Relaxed structures: NbWS2Se2

Biaxial strain was applied to a sheet of NbWS2Se2 in its plane. Positive strain is tensile. Only the atoms relaxed in the strained cells.

A sheet of NbWS2Se2, relaxed in PBE (VASP):
6
Lattice="5.8 0 0 0 3.3416 0 0 0 16.2644" pbc="T T F"
S 3.898 0 6.506
S 0.931 1.671 6.544
W 5.771 0 8.033
Nb 2.933 1.671 8.019
Se 0.946 1.671 9.718
Se 3.887 0 9.761

A sheet of NbWS2Se2, -1.6% biaxial strain in its plane, relaxed in PBE (VASP):
6
Lattice="5.707 0 0 0 3.2885 0 0 0 16.2644" pbc="T T F"
S 3.832 0 6.482
S 0.92 1.644 6.525
W 5.675 0 8.033
Nb 2.889 1.644 8.022
Se 0.933 1.644 9.735
Se 3.822 0 9.784

A sheet of NbWS2Se2, -0.8% biaxial strain in its plane, relaxed in PBE (VASP):
6
Lattice="5.7534 0 0 0 3.3152 0 0 0 16.2644" pbc="T T F"
S 3.865 0 6.495
S 0.925 1.658 6.534
W 5.725 0 8.033
Nb 2.91 1.658 8.02
Se 0.94 1.658 9.727
Se 3.855 0 9.771

A sheet of NbWS2Se2, +0.8% biaxial strain in its plane, relaxed in PBE (VASP):
6
Lattice="5.8462 0 0 0 3.3687 0 0 0 16.2644" pbc="T T F"
S 3.932 0 6.517
S 0.936 1.684 6.553
W 5.82 0 8.033
Nb 2.954 1.684 8.018
Se 0.952 1.684 9.711
Se 3.92 0 9.75

A sheet of NbWS2Se2, +1.6% biaxial strain in its plane, relaxed in PBE (VASP):
6
Lattice="5.8926 0 0 0 3.3954 0 0 0 16.2644" pbc="T T F"
S 3.965 0 6.527
S 0.941 1.698 6.562
W 5.867 0 8.033
Nb 2.977 1.698 8.016
Se 3.952 0 9.741
Se 0.958 1.698 9.703
